Relaxed structures: CoNi7Si4

Hydrostatic pressure was applied to CoNi7Si4. The atoms and the lattice relaxed at each pressure.

CoNi7Si4 (P-3m1), unstable to distortion according to a learned potential, relaxed in r2SCAN+rVV10 (VASP):
{"group": "P-3m1", "cell": {"a": 3.857, "c": 9.815}, "sites": [["Co", "1b", 0, 0, 0.5], ["Ni", "1a", 0, 0, 0], ["Ni", "2c", 0, 0, 0.2496], ["Ni", "2d", "1/3", "2/3", 0.3687], ["Ni", "2d", "1/3", "2/3", 0.8723], ["Si", "2d", "1/3", "2/3", 0.1219], ["Si", "2d", "1/3", "2/3", 0.6158]]}

CoNi7Si4 (P-3m1), at 5 GPa, relaxed in PBE (VASP):
{"group": "P-3m1", "cell": {"a": 3.877, "c": 9.873}, "sites": [["Co", "1b", 0, 0, 0.5], ["Ni", "1a", 0, 0, 0], ["Ni", "2c", 0, 0, 0.2495], ["Ni", "2d", "1/3", "2/3", 0.3689], ["Ni", "2d", "1/3", "2/3", 0.8728], ["Si", "2d", "1/3", "2/3", 0.1224], ["Si", "2d", "1/3", "2/3", 0.616]]}

CoNi7Si4 (P-3m1), at 10 GPa, relaxed in PBE (VASP):
{"group": "P-3m1", "cell": {"a": 3.853, "c": 9.788}, "sites": [["Co", "1b", 0, 0, 0.5], ["Ni", "1a", 0, 0, 0], ["Ni", "2c", 0, 0, 0.2496], ["Ni", "2d", "1/3", "2/3", 0.3686], ["Ni", "2d", "1/3", "2/3", 0.8722], ["Si", "2d", "1/3", "2/3", 0.1218], ["Si", "2d", "1/3", "2/3", 0.616]]}

CoNi7Si4 (P-3m1), at 15 GPa, relaxed in PBE (VASP):
{"group": "P-3m1", "cell": {"a": 3.831, "c": 9.712}, "sites": [["Co", "1b", 0, 0, 0.5], ["Ni", "1a", 0, 0, 0], ["Ni", "2c", 0, 0, 0.2496], ["Ni", "2d", "1/3", "2/3", 0.3683], ["Ni", "2d", "1/3", "2/3", 0.8717], ["Si", "2d", "1/3", "2/3", 0.1213], ["Si", "2d", "1/3", "2/3", 0.6159]]}

CoNi7Si4 (P-3m1), at 20 GPa, relaxed in PBE (VASP):
{"group": "P-3m1", "cell": {"a": 3.811, "c": 9.644}, "sites": [["Co", "1b", 0, 0, 0.5], ["Ni", "1a", 0, 0, 0], ["Ni", "2c", 0, 0, 0.2497], ["Ni", "2d", "1/3", "2/3", 0.3681], ["Ni", "2d", "1/3", "2/3", 0.8712], ["Si", "2d", "1/3", "2/3", 0.1208], ["Si", "2d", "1/3", "2/3", 0.6157]]}

CoNi7Si4 (P-3m1), at 20 GPa, relaxed in r2SCAN+rVV10 (VASP):
{"group": "P-3m1", "cell": {"a": 3.774, "c": 9.531}, "sites": [["Co", "1b", 0, 0, 0.5], ["Ni", "1a", 0, 0, 0], ["Ni", "2c", 0, 0, 0.2497], ["Ni", "2d", "1/3", "2/3", 0.3673], ["Ni", "2d", "1/3", "2/3", 0.8699], ["Si", "2d", "1/3", "2/3", 0.1196], ["Si", "2d", "1/3", "2/3", 0.615]]}
